Cubic Cr4Ir7Si6 from first principles

The starting structure is that of Mn4Ir7Ge6 (Im-3m), with Mn replaced by Cr, and Ge replaced by Si.

Method
VASP relaxed the atoms and the lattice in PBE, with PBE PAW potentials (Si, Cr_pv, Ir), a 520 eV cutoff, Gaussian smearing of 0.1 eV and 5×5×5 k-points along the computed cell's own vectors. The spins are collinear and spin–orbit coupling is left out, so no moment has an orbital part. An atom's moment is the part within a sphere round it, so the atoms' moments needn't add up to the cell's. In a test, such moments on V to Ni lay typically 0.2 to 0.4 μB from measured ordered moments. In a test, a search of spin orders like the one below ended with antiparallel spins for three in four known antiferromagnets, and with parallel ones for seven in eight ferromagnets.

Computing times, on virtual CPUs of a shared Intel Xeon server
Method | k-points | Work | Runs | Total CPU time
PBE (VASP) | 5×5×5 | 1 cell of 17 atoms, relaxed | 4 | 38 min
A total includes any relaxation, mostly from another method's geometry, and further runs for band edges, spin states, other properties or references, whose cells and meshes can differ.

The PBE formation energy is against the pure elements, each relaxed by the same method, and has no fitted corrections. In a test on known compounds, such values lay typically 0.05 eV per atom from measured enthalpies, and over 0.18 in one case of ten. It doesn't show whether the crystal is stable against other compounds.

Results
Property | Method and value
Net spin moment of the 17-atom cell | PBE gives 12.39 μB
Formation energy | PBE gives −0.410 eV/atom
Volume | PBE gives 14.36 Å³ per atom

In PBE the state given has parallel spins, and no gap or one of under 0.1 eV. Its spins started with sizes of 3 μB on Cr. The crystal was first relaxed from a start with parallel spins, and two other patterns of signs were then tried at that geometry. The first state is the one given. The nearest other had antiparallel spins that don't cancel, with a net moment of 5.93 μB for this cell, and lay 52 meV per atom of Cr above it. An order that wasn't tried may lie lower. The relaxation kept the symmetry of the atoms and their starting spins. Any distortions of under 0.02 Å were then averaged out.

Structure
The crystal is cubic (Im-3m). Its 17-atom cell in POSCAR format:
Cr4Ir7Si6
1.0
-3.9372 3.9372 3.9372
3.9372 -3.9372 3.9372
3.9372 3.9372 -3.9372
Si Cr Ir
6 4 7
Direct
0.3097 0 0.3097
0.6903 0 0.6903
0 0.6903 0.6903
0 0.3097 0.3097
0.6903 0.6903 0
0.3097 0.3097 0
0.5 0.5 0.5
0 0 0.5
0.5 0 0
0 0.5 0
0.25 0.75 0.5
0.75 0.5 0.25
0.5 0.75 0.25
0.5 0.25 0.75
0.75 0.25 0.5
0 0 0
0.25 0.5 0.75

Spin moments in μB, in the same order of atoms:
PBE: −0.06 −0.06 −0.06 −0.06 −0.06 −0.06 2.98 2.98 2.98 2.98 0.02 0.02 0.02 0.02 0.02 0.08 0.02